Computed properties of LuIn2Ge (P4/mmm)

This crystal was modelled from LuIn2Ga (P4/mmm; itself made from LuIn3 by substitution) by replacing Ga by Ge.

PBEsol: plane-wave DFT (VASP), gave the structure
PET-MAD-S 1.6: machine-learned potential, relaxed for itself
PBE: plane-wave DFT (GPAW), relaxed for itself

Computing times, on virtual CPUs of a shared server
Method | k-points | One run
PBEsol (VASP) | 8×8×8 | not given
PBE (GPAW) | 8×8×8 | 2.5 min on 2 CPUs
revTPSS (VASP) | 8×8×8 | not given
PET-MAD-S 1.6 | n/a | under 1 s on 1 CPU
One run is the wall time to compute the 4-atom cell from scratch, at fixed geometry with those k-points, plus any analysis of its bands, orbitals and charges, which differs between methods.

The density of states is a broadened average over interpolated bands, and can be 20% or more from the value at the Fermi level itself. The Fermi velocity is from interpolated bands, which at times puts it 10 to 20% too low.

The crystal is tetragonal (P4/mmm). Its primitive cell in POSCAR format:
LuIn2Ge
1.0
4.254 0 0
0 0 -4.254
0 4.7704 0
Ge In Lu
1 2 1
Direct
0.5 0.5 0
0.5 0 0.5
0 0.5 0.5
0 0 0

Property | Method and value
Formation energy (eV/atom) | PBEsol gives −0.403, PET-MAD-S 1.6 gives −0.400, PBE gives −0.328
Volume per atom (Å³) | PBEsol gives 21.58, PET-MAD-S 1.6 gives 21.88, PBE gives 22.69
Bulk modulus (GPa) | PBEsol gives 72, PET-MAD-S 1.6 gives 68
Density of states at E_F (states/eV per atom) | PBEsol gives 0.38, PBE gives 0.40
Shear modulus (GPa) | PBEsol gives 30, PET-MAD-S 1.6 gives 29
Debye temperature from elasticity (K) | PBEsol gives 218, PET-MAD-S 1.6 gives 214
Highest phonon at Γ (cm⁻¹) | PBEsol gives 157, PET-MAD-S 1.6 gives 155
Mean Fermi velocity (10⁵ m/s) | PBEsol gives 7.6, PBE gives 7.5

It has no band gap in PBEsol.

At 0 K, PBEsol finds no imaginary vibration at the zone centre, though PET-MAD-S 1.6 finds it unstable, with imaginary vibration at the zone centre (down to 43i cm⁻¹).